Relaxed structures: Nb3SnS8

In a sheet of Nb3SnS8, a fraction x of the S atoms was replaced by Se. Every composition used one cell of 12 atoms with 8 of these sites, and the atoms and the in-plane lattice relaxed.

A sheet of Nb3SnSe2S6, unstable to distortion according to a learned potential, relaxed in PBEsol (VASP):
12
Lattice="7.1016 0 0 -3.5508 6.1502 0 0 0 15.9504" pbc="T T F"
Se 1.775 1.025 6.337
S 5.326 0.91 6.549
S 0.1 4.158 6.549
S 3.451 4.158 6.549
Nb 0 0 7.975
Nb 3.551 0 7.975
Sn -1.775 3.075 7.975
Nb 1.775 3.075 7.975
S 0.1 1.992 9.402
S 3.451 1.992 9.402
S -1.775 5.241 9.402
Se 1.775 5.125 9.613

A sheet of Nb3SnSe5S3, unstable to distortion according to a learned potential, relaxed in PBEsol (VASP):
12
Lattice="7.1851 0 0 -3.5926 6.2273 0 0 0 16.0116" pbc="T T F"
Se 0.099 4.201 6.367
Se 3.494 4.201 6.367
S 1.796 0.995 6.602
S 5.389 0.976 6.627
Nb 1.796 3.064 7.971
Sn -1.796 3.191 8.013
Nb 0.048 6.212 7.979
Nb 3.545 6.212 7.979
S 1.796 5.137 9.394
Se 0.078 2.027 9.575
Se 3.514 2.027 9.575
Se -1.796 5.347 9.621

A sheet of Nb3SnSe6S2, unstable to distortion according to a learned potential, relaxed in PBEsol (VASP):
12
Lattice="7.2201 0 0 -3.61 6.2528 0 0 0 16.032" pbc="T T F"
Se 5.415 0.938 6.422
Se 0.09 4.22 6.422
Se 3.52 4.22 6.422
S 1.805 1.042 6.632
Nb 0 0 8.016
Nb 3.61 0 8.016
Sn -1.805 3.126 8.016
Nb 1.805 3.126 8.016
S 1.805 5.211 9.4
Se 0.09 2.032 9.61
Se 3.52 2.032 9.61
Se -1.805 5.314 9.61

A sheet of Nb3SnSe8, unstable to distortion according to a learned potential, relaxed in PBEsol (VASP):
12
Lattice="7.2888 0 0 -3.6444 6.3123 0 0 0 16.0728" pbc="T T F"
Se 5.467 0.937 6.466
Se 1.822 1.052 6.461
Se 0.1 4.266 6.466
Se 3.544 4.266 6.466
Nb 0 0 8.036
Nb 3.644 0 8.036
Sn -1.822 3.156 8.036
Nb 1.822 3.156 8.036
Se 0.1 2.046 9.606
Se 3.544 2.046 9.606
Se 1.822 5.26 9.611
Se -1.822 5.376 9.606
